Tetragonal SrWNiAs2 from first principles

SrWNiAs2 was derived from SrVNiAs2 (I-4m2) by replacing V by W.

Structure relaxed by PBEsol in the program VASP. Also run on that structure: the hybrid HSE06 (our DFT code). Relaxed separately: the machine-learned potential MACE-MPA-0 and r2SCAN (our DFT code).

Computing times, on virtual CPUs of a shared AMD EPYC server
Method | k-points | One run
PBEsol (VASP) | 10×10×10 | not given
rMS-RPBEl (VASP) | 10×10×10 | not given
r2SCAN (our DFT code) | 10×10×10 | 44 s on 1 CPU
HSE06 (our DFT code) | 8×8×8 | 67 s on 6 CPUs
HISS (our DFT code) | 8×8×8 | 75 s on 6 CPUs
HSE06 (VASP) | 8×8×8 | not given
MACE-MPA-0 | n/a | under 1 s on 1 CPU
PBEsol+DMFT (w2dynamics) | 10×10×10 | not given
One run is the wall time to compute the 5-atom cell from scratch, at fixed geometry with those k-points, plus any analysis of its bands, orbitals and charges, which differs between methods. HSE06 (VASP) takes its exact exchange from every second k-point along each axis. DMFT's k-points and times are for primitive cells, which can have fewer atoms, and one run covers its bands and all the iterations of its loop.

The properties listed below are for a state with no moment on Ni. HSE06 tends to make a metal's bands too wide and its moments too large, so a GGA is often nearer to measurement. The density of states is a broadened average over interpolated bands, and can be 20% or more from the value at the Fermi level itself.

The crystal is tetragonal (I-4m2). Its primitive cell in JSON:
{"lattice_angstrom": [[0.0, -3.9554, 0.0], [-3.9554, 0.0, 0.0], [1.9777, -1.9777, -6.2651]], "species": ["W", "Ni", "As", "As", "Sr"], "fractional": [[0.25, 0.25, 0.5], [0.75, 0.75, 0.5], [0.3642, 0.6358, 0.2716], [0.6358, 0.3642, 0.7284], [0.0, 0.0, 0.0]]}

At 0 K, r2SCAN finds no imaginary vibration at the zone centre.

Property | Method and value
Formation energy (eV/atom) | PBEsol gives −0.431, MACE-MPA-0 gives −0.433, r2SCAN gives −0.501
Volume per atom (Å³) | PBEsol gives 19.60, MACE-MPA-0 gives 20.35, r2SCAN gives 20.16
Bulk modulus (GPa) | MACE-MPA-0 gives 74, r2SCAN gives 80
Density of states at E_F (states/eV per atom) | PBEsol gives 0.77, HSE06 gives 0.56, r2SCAN gives 0.72
Shear modulus (GPa) | MACE-MPA-0 gives 24, r2SCAN gives 25
Debye temperature from elasticity (K) | MACE-MPA-0 gives 215, r2SCAN gives 217

It has no band gap in PBEsol, and the states at the Fermi level are mainly W d and Ni d. It has none in HSE06 or HISS either. Dynamical mean-field theory (PBEsol+DMFT in w2dynamics; U = 8.5 eV and J = 0.93 eV on Ni d; a static U of 2 eV on As p) describes the paramagnet at 600 K. Such results depend on U and J, and some true Mott insulators stay metals. The paramagnet is a Fermi liquid. It has a mass enhancement of 1.1 and no large unscreened d moment.